Relaxed structures: C4H12P10S8

In C4H12P10S8 at 2 GPa, every P atom was replaced by N, As or Sb. Each began in the structure of C4H12P10S8, and the atoms and the lattice relaxed at 2 GPa within its symmetry.

C4H12P10S8 (P-1), at 2 GPa, relaxed in HSE06+D3 (VASP):
{"group": "P-1", "cell": {"a": 5.743, "b": 8.261, "c": 11.277, "alpha": 77.88, "beta": 86.84, "gamma": 74.39}, "sites": [["C", "2i", 0.2548, 0.4324, 0.9429], ["C", "2i", 0.4522, 0.0885, 0.0025], ["H", "2i", 0.0274, 0.1011, 0.6805], ["H", "2i", 0.0462, 0.6197, 0.3037], ["H", "2i", 0.1569, 0.309, 0.5278], ["H", "2i", 0.1939, 0.8079, 0.1622], ["H", "2i", 0.3547, 0.7195, 0.3562], ["H", "2i", 0.399, 0.2408, 0.409], ["P", "2i", 0.0915, 0.6176, 0.8458], ["P", "2i", 0.1448, 0.7611, 0.2853], ["P", "2i", 0.2712, 0.4244, 0.1003], ["P", "2i", 0.3175, 0.2477, 0.884], ["P", "2i", 0.4947, 0.8361, 0.8665], ["S", "2i", 0.1314, 0.8261, 0.9153], ["S", "2i", 0.1668, 0.6263, 0.6752], ["S", "2i", 0.3569, 0.3527, 0.4846], ["S", "2i", 0.4719, 0.0317, 0.2951]]}

C4H12P10S8 (P-1), at 2 GPa, relaxed in r2SCAN+rVV10 (our DFT code):
{"group": "P-1", "cell": {"a": 5.776, "b": 8.287, "c": 11.039, "alpha": 77.52, "beta": 86.77, "gamma": 74.27}, "sites": [["C", "2i", 0.2565, 0.434, 0.9409], ["C", "2i", 0.452, 0.088, 0.0024], ["H", "2i", 0.0332, 0.1016, 0.6746], ["H", "2i", 0.0488, 0.621, 0.3052], ["H", "2i", 0.1514, 0.3206, 0.5313], ["H", "2i", 0.1859, 0.816, 0.1616], ["H", "2i", 0.353, 0.722, 0.3604], ["H", "2i", 0.3903, 0.2417, 0.4111], ["P", "2i", 0.0897, 0.6212, 0.8426], ["P", "2i", 0.1422, 0.7641, 0.288], ["P", "2i", 0.2733, 0.425, 0.1027], ["P", "2i", 0.3198, 0.2497, 0.879], ["P", "2i", 0.4942, 0.8375, 0.863], ["S", "2i", 0.1288, 0.8287, 0.9165], ["S", "2i", 0.166, 0.6373, 0.6669], ["S", "2i", 0.3533, 0.3591, 0.4844], ["S", "2i", 0.4729, 0.0295, 0.3034]]}

C4H12Sb10S8 (P-1), at 2 GPa, relaxed in r2SCAN+rVV10 (our DFT code) (doubtful: the result may have an error that comes from the set-up or the analysis):
{"group": "P-1", "cell": {"a": 6.945, "b": 9.383, "c": 10.116, "alpha": 96.0, "beta": 91.03, "gamma": 109.07}, "sites": [["C", "2i", 0.3303, 0.5424, 0.9337], ["C", "2i", 0.4914, 0.931, 0.9912], ["H", "2i", 0.0072, 0.7903, 0.6648], ["H", "2i", 0.1411, 0.041, 0.1967], ["H", "2i", 0.1446, 0.0422, 0.4416], ["H", "2i", 0.1932, 0.6875, 0.5627], ["H", "2i", 0.3908, 0.8273, 0.3824], ["H", "2i", 0.4349, 0.6329, 0.5208], ["S", "2i", 0.0036, 0.773, 0.9694], ["S", "2i", 0.1262, 0.2579, 0.6683], ["S", "2i", 0.2397, 0.5909, 0.4705], ["S", "2i", 0.4779, 0.0408, 0.6519], ["Sb", "2i", 0.0223, 0.3899, 0.8542], ["Sb", "2i", 0.2201, 0.1734, 0.3329], ["Sb", "2i", 0.3112, 0.7441, 0.8582], ["Sb", "2i", 0.3123, 0.1494, 0.8256], ["Sb", "2i", 0.4183, 0.5387, 0.1452]]}
